Crystal record: Cd4SO3 (Cm)

Cd4SO3 was built from CdS (P63mc) by replacing 75% of the S by O in an ordered pattern.

Method
We optimised the atoms and lattice with plane-wave PBEsol in VASP, keeping the symmetry. We then ran the hybrid HSE06 (VASP) and HLE17 (VASP) on the result.

Computing times, on virtual CPUs of a shared Intel Xeon server
Method | k-points | One run
PBEsol (VASP) | 6×6×6 | 2.9 min on 1 CPU
HLE17 (VASP) | 6×6×6 | 7.5 min on 1 CPU
HSE06 (VASP) | 3×3×3 | 2.9 min on 8 CPUs
One run is the wall time to compute the 8-atom cell from scratch, at fixed geometry with those k-points, plus any analysis of its bands, orbitals and charges, which differs between methods.

PBEsol: The thermal expansion follows from the elastic constants, which here change too much with the k-mesh or the size of the strain. The formation energy's elemental references include the S8 molecule. HLE17 is the meta-GGA TPSS with its exchange raised by a quarter and its correlation halved, for band gaps.

Structure
{"space_group": "Cm (No. 8)", "abc_angstrom": [13.326, 3.788, 6.305], "angles": [90, 115.56, 90], "sites": [["O", "2a", 0.2075, 0, 0.5263], ["O", "2a", 0.6742, 0, 0.0058], ["O", "2a", 0.9425, 0, 0.6119], ["S", "2a", 0.4291, 0, 0.1268], ["Cd", "2a", 0.0269, 0, 0.3764], ["Cd", "2a", 0.4884, 0, 0.8067], ["Cd", "2a", 0.7579, 0, 0.4006], ["Cd", "2a", 0.2234, 0, 0.8956]]}

Properties
Property | Method and value
Band gap (eV) | PBEsol gives 0.00, HSE06 gives 0.82, HLE17 gives 0.82
Formation energy (eV/atom) | PBEsol gives −0.872
Volume per atom (Å³) | PBEsol gives 17.95
Bulk modulus (GPa) | PBEsol gives 47

It has no band gap in PBEsol. In Quantum ESPRESSO, PBEsol gives a bulk modulus of 40 GPa. LDA in the program Quantum ESPRESSO has no result, as its relaxation didn't settle in 14 steps.

Stability
At 0 K, PBEsol finds no imaginary vibration at the zone centre. Its PBEsol energy of mixing from CdS and CdO in the P63mc structure is +52 meV/atom.